Trigonal Ag2FeNi3O8 from first principles

Ag2FeNi3O8 was built from Li2FeNi3O8 (R-3m) by replacing Li by Ag.

LDA: plane-wave DFT (VASP), gave the structure
MACE-MPA-0: machine-learned potential, relaxed for itself

Computing times, on virtual CPUs of a shared server
Method | k-points | One run
LDA (VASP) | 8×8×8 | 3.7 min on 16 CPUs
MACE-MPA-0 | n/a | under 1 s on 1 CPU
One run is the wall time to compute the 14-atom cell from scratch, at fixed geometry with those k-points, plus any analysis of its bands, orbitals and charges, which differs between methods.

The density of states is a broadened average over interpolated bands, and can be 20% or more from the value at the Fermi level itself. LDA often misses the gap of magnetic compounds like this one. The spins were started parallel, and another order may lie lower.

Formation energy (eV/atom): LDA gives −1.033
Spin moment per atom (μB): LDA gives 0.04
Volume per atom (Å³): LDA gives 10.04, MACE-MPA-0 gives 11.49
Bulk modulus (GPa): MACE-MPA-0 gives 135
Density of states within 0.4 eV of E_F (states/eV per atom): LDA gives 0.53

It has no band gap in LDA, and the states at the Fermi level are mainly Ni d, Fe d and O p. Local-orbital RPBE in the program SIESTA has no result, as it failed a test of convergence.

At 0 K, MACE-MPA-0 finds no imaginary vibration at the zone centre.

The crystal is trigonal (R-3m). Its primitive cell in POSCAR format:
Ag2FeNi3O8
1.0
2.9651 -1.7119 4.6137
0 3.4239 4.6137
-2.9651 -1.7119 4.6137
Ag O Fe Ni
2 8 1 3
Direct
0.886 0.886 0.886
0.114 0.114 0.114
0.7332 0.7332 0.7332
0.7261 0.7261 0.318
0.7261 0.318 0.7261
0.318 0.7261 0.7261
0.682 0.2739 0.2739
0.2739 0.682 0.2739
0.2739 0.2739 0.682
0.2668 0.2668 0.2668
0.5 0.5 0.5
0 0.5 0.5
0.5 0 0.5
0.5 0.5 0